Relaxed structures: YScInN3

In YScInN3, one In atom in 5 was replaced by Zn, Ga or Sn. All runs used one cell of 30 atoms, in which the atoms and the lattice relaxed.

Zn substituting for In in YScInN3 (Imm2), 1 in 5, relaxed in PBE (VASP):
30
Lattice="-5.0205 -2.355 -4.9643 -5.0205 -2.355 4.9643 -6.6946 4.7114 0" pbc="T T T"
Y -5.02 -2.355 -4.94
In -10.044 -0.009 -3.286
In -6.691 0.01 -3.286
N -6.703 -2.361 -3.241
N -10.033 2.363 -3.241
Sc -8.386 -2.364 -1.666
N -11.72 0.018 -1.667
N -8.368 0.001 -1.671
N -5.016 -0.016 -1.667
Sc -8.349 2.365 -1.666
Sc -5.02 -2.355 -1.627
N -6.745 -2.357 -0.196
N -9.991 2.358 -0.196
N -10.055 -2.35 -0.132
N -6.68 2.351 -0.132
Y -13.373 0.031 0.023
Y -10.051 0.037 0.024
Y -6.685 -0.036 0.024
Y -3.363 -0.03 0.023
In -8.332 -2.357 1.675
N -11.704 0.012 1.738
N -8.368 0.001 1.733
N -5.032 -0.011 1.738
In -8.403 2.358 1.675
Zn -5.02 -2.355 1.918
N -6.678 -2.345 3.299
Sc -10.051 0.023 3.307
Sc -6.684 -0.021 3.307
N -10.057 2.346 3.299
N -8.368 0.001 4.831

Ga substituting for In in YScInN3 (Imm2), 1 in 5, relaxed in PBE (VASP):
30
Lattice="-5.0076 -2.3505 -4.978 -5.0076 -2.3505 4.978 -6.6757 4.6987 0" pbc="T T T"
Y -5.008 -2.35 -4.909
N -6.688 -2.36 -3.258
In -10.018 0.006 -3.304
In -6.673 -0.008 -3.304
N -10.003 2.358 -3.258
Sc -8.35 -2.349 -1.672
N -11.687 -0.014 -1.683
N -8.345 -0.001 -1.711
N -5.004 0.012 -1.683
Sc -8.341 2.346 -1.672
Sc -5.008 -2.35 -1.626
N -6.733 -2.356 -0.214
N -9.958 2.353 -0.214
N -10.043 -2.331 -0.106
N -6.648 2.329 -0.106
Y -13.346 0.042 0.022
Y -10.023 0.042 0.028
Y -6.668 -0.044 0.028
Y -3.345 -0.044 0.022
In -8.321 -2.344 1.67
N -5.015 -0.175 1.735
N -8.345 -0.001 1.74
N -11.676 0.173 1.735
In -8.37 2.341 1.67
Ga -5.008 -2.35 1.994
N -6.62 -2.347 3.276
Sc -10.017 -0.005 3.327
Sc -6.673 0.003 3.327
N -10.071 2.344 3.276
N -8.345 -0.001 4.867

Sn substituting for In in YScInN3 (Imm2), 1 in 5, relaxed in PBE (VASP):
30
Lattice="-4.998 -2.378 -4.9719 -4.998 -2.378 4.9719 -6.6626 4.753 0" pbc="T T T"
Y -4.998 -2.378 -4.934
In -9.994 0.013 -3.294
In -6.665 -0.016 -3.294
N -6.669 -2.375 -3.222
N -9.989 2.372 -3.222
Sc -8.334 -2.372 -1.664
Sc -4.998 -2.378 -1.668
N -11.661 -0.024 -1.678
N -8.329 -0.001 -1.674
N -4.997 0.021 -1.678
Sc -8.325 2.369 -1.664
N -9.997 -2.372 -0.103
N -6.617 -2.383 -0.078
N -10.042 2.38 -0.078
N -6.662 2.369 -0.103
Y -13.335 -0.005 0.01
Y -9.995 -0.006 0.017
Y -6.664 0.003 0.017
Y -3.324 0.002 0.01
In -8.339 -2.374 1.674
Sn -4.998 -2.378 1.691
N -4.985 -0.076 1.742
N -8.329 -0.001 1.746
N -11.673 0.073 1.742
In -8.319 2.371 1.674
N -6.626 -2.392 3.269
Sc -9.99 -0.022 3.314
Sc -6.669 0.019 3.314
N -10.032 2.389 3.269
N -8.329 -0.001 4.863
